Orthorhombic AgAu4AlSn2 from first principles

AgAu4AlSn2 was modelled from AgAu4InSn2 (Pmm2; itself made from Au3In by substitution) by replacing In by Al.

Method
PBEsol: plane-wave DFT (VASP), gave the structure
r2SCAN: meta-GGA DFT (VASP), relaxed for itself

Computing times, on virtual CPUs of a shared Intel Xeon server
Method | k-points | One run
PBEsol (VASP) | 7×6×8 | 4.3 min on 1 CPU
r2SCAN (VASP) | 7×6×8 | 3 min on 4 CPUs
One run is the wall time to compute the 8-atom cell from scratch, at fixed geometry with those k-points, plus any analysis of its bands, orbitals and charges, which differs between methods.

A machine-learned potential finds that this structure, once disturbed, distorts and gains at least 68 meV per atom. The density of states is a broadened average over interpolated bands, and can be 20% or more from the value at the Fermi level itself.

Structure
The crystal is orthorhombic (Pmm2). Its primitive cell in POSCAR format:
AgAu4AlSn2
1.0
4.9001 0 0
0 6.4793 0
0 0 4.7222
Ag Al Sn Au
1 1 2 4
Direct
0 0 0.6544
0.5 0.5 0.365
0 0.7592 0.147
0 0.2408 0.147
0 0.5 0.6181
0.5 0 0.3647
0.5 0.7264 0.8519
0.5 0.2736 0.8519

Properties
Formation energy (eV/atom): PBEsol gives −0.082, r2SCAN gives −0.013
Volume per atom (Å³): PBEsol gives 18.74, r2SCAN gives 19.58
Density of states at E_F (states/eV per atom): PBEsol gives 0.31, r2SCAN gives 0.31

It has no band gap in PBEsol. The machine-learned potential PET-MAD-S 1.6 has no result, as it relaxes the crystal to another structure.